Relaxed structures: SrLa

Films of SrLa with (11-20) faces were cut to different thicknesses. Each has the bulk's composition, and bare surfaces. The in-plane lattice was held at the bulk's, and all atoms relaxed.

The (11-20) surface of SrLa (P-6m2), 3.9 Å film, relaxed in PBEsol:
4
Lattice="6.4343 0 0 0 6.6723 0 0 0 14.9276" pbc="T T F"
Sr 0 3.892 6.123
La 3.217 0.556 6.743
La 3.217 3.892 8.185
Sr 0 0.556 8.805

The (11-20) surface of SrLa (P-6m2), 5.8 Å film, relaxed in PBEsol:
6
Lattice="6.4343 0 0 0 6.6723 0 0 0 16.8551" pbc="T T F"
Sr 0 3.879 6.223
La 3.217 0.57 7.022
Sr 0 0.543 8.428
La 3.217 3.904 8.428
La 3.217 0.57 9.834
Sr 0 3.879 10.633

The (11-20) surface of SrLa (P-6m2), 7.7 Å film, relaxed in PBEsol:
8
Lattice="6.4343 0 0 0 6.6723 0 0 0 18.7827" pbc="T T F"
Sr 0 3.517 6.205
La 3.217 0.902 6.874
Sr 0 0.058 8.503
La 3.217 4.42 8.672
La 3.217 1.084 10.111
Sr 0 3.394 10.279
La 3.217 4.238 11.909
Sr 0 0.181 12.577

The (11-20) surface of SrLa (P-6m2), 9.6 Å film, relaxed in PBEsol:
10
Lattice="6.4343 0 0 0 6.6723 0 0 0 20.7103" pbc="T T F"
Sr 0 3.552 6.101
La 3.217 1.118 7.058
Sr 0 0.051 8.357
La 3.217 4.394 8.442
La 3.217 0.701 10.355
Sr 0 3.31 10.355
La 3.217 4.394 12.268
Sr 0 0.051 12.353
La 3.217 1.118 13.653
Sr 0 3.552 14.609
